Relaxed structures: Mg2GeSiO6

One point defect at a time was put into Mg2GeSiO6: O vacancy (site 1 of 2); Mg-on-Ge antisite. The perfect cell has 40 atoms. Its lattice was held, and the atoms relaxed.

A neutral O vacancy (site 1 of 2) in Mg2GeSiO6 (R3), 40-atom cell, relaxed in PBEsol (VASP):
39
Lattice="-4.8602 2.806 -4.5452 4.8602 2.806 -4.5452 0 -5.612 -4.5452" pbc="T T T"
Ge 0.027 -0.018 -11.54
O 0.629 -1.38 -10.302
O -1.49 0.093 -10.272
O 0.9 1.228 -10.313
Mg 2.492 -1.472 -9.547
Mg -0.003 2.843 -9.457
Mg -2.449 -1.447 -9.444
Mg 0.002 0.003 -8.758
O -3.2 -2.59 -7.839
O 1.656 -2.467 -7.84
O -0.984 -1.46 -7.812
O 3.828 -1.449 -7.793
O -3.073 -0.114 -7.831
O -0.774 1.604 -7.837
O 1.395 2.809 -7.84
O -0.686 4.106 -7.823
Ge 2.287 1.186 -7.277
Ge 0 -2.799 -6.973
Ge -2.433 1.441 -6.989
Si -2.426 -1.373 -6.657
Si 0.021 2.804 -6.665
Si 2.501 -1.507 -6.534
O 0.595 -4.18 -5.767
O 0.927 -1.564 -5.77
O -1.83 0.018 -5.76
O -3.932 1.596 -5.779
O 0.9 1.585 -5.773
O -1.509 2.633 -5.766
O 3.362 2.585 -5.769
O -1.525 -2.611 -5.748
O 3.027 -0.086 -5.748
Mg 0.004 0.019 -4.902
Mg 2.426 1.42 -4.327
Mg 0.004 -2.796 -4.182
Mg -2.419 1.398 -4.212
O -0.766 -1.183 -3.323
O 1.437 -0.035 -3.292
O -0.653 1.305 -3.285
Si -0.051 -0.02 -2.127
